Computed properties of K2AuCl4 (P4/mmm)

K2AuCl4 was derived from K2AuBr4 (P4/mmm) by replacing Br by Cl.

We optimised the atoms and lattice with plane-wave r2SCAN in our DFT code, keeping the symmetry. For comparison we relaxed it with the hybrid HSE06 (our DFT code), PBEsol (our DFT code) and the machine-learned potential MACE-MPA-0.

Computing times, on virtual CPUs of a shared AMD EPYC server
Method | k-points | One run
r2SCAN (our DFT code) | 5×5×9 | 40 s on 1 CPU
r2SCAN (VASP) | 5×5×9 | not given
PBEsol (our DFT code) | 5×5×9 | 22 s on 1 CPU
r2SCAN+SOC (our DFT code) | 5×5×9 | 47 s on 1 CPU
MS-PBEl (VASP) | 5×5×9 | not given
HSE06 (our DFT code) | 4×4×7 | 41 s on 2 CPUs
HSEsol (our DFT code) | 4×4×7 | 44 s on 2 CPUs
MACE-MPA-0 | n/a | under 1 s on 1 CPU
One run is the wall time to compute the 7-atom cell from scratch, at fixed geometry with those k-points, plus any analysis of its bands, orbitals and charges, which differs between methods.

HSE06 tends to make a metal's bands too wide and its moments too large, so a GGA is often nearer to measurement. The density of states is a broadened average over interpolated bands, and can be 20% or more from the value at the Fermi level itself. A review of the runs doubts the band gap and density of states, as a missing or small moment may come from starting with too little spin, or none.

Formation energy (eV/atom): r2SCAN gives −1.459, HSE06 gives −1.301, PBEsol gives −1.290, MACE-MPA-0 gives −1.384
Volume per atom (Å³): r2SCAN gives 29.58, HSE06 gives 30.81, PBEsol gives 28.87, MACE-MPA-0 gives 31.83
Bulk modulus (GPa): HSE06 gives 12, PBEsol gives 14, MACE-MPA-0 gives 14
Density of states within 0.4 eV of E_F (states/eV per atom): r2SCAN gives 0.34, HSE06 gives 0.33, PBEsol gives 0.32
Shear modulus (GPa): HSE06 gives 7, PBEsol gives 8, MACE-MPA-0 gives 7
Debye temperature from elasticity (K): HSE06 gives 152, PBEsol gives 161, MACE-MPA-0 gives 155

It has no band gap in r2SCAN, and the states at the Fermi level are mainly Cl p and Au d. It has none in HSE06 or HSEsol either.

At 0 K, r2SCAN finds no imaginary vibration at the zone centre.

The crystal is tetragonal, P4/mmm (No. 123), with a = 7.147 Å, c = 4.053 Å. Its sites are K 2e (0, 1/2, 1/2); Cl 4j (0.241, 0.241, 0); Au 1a (0, 0, 0).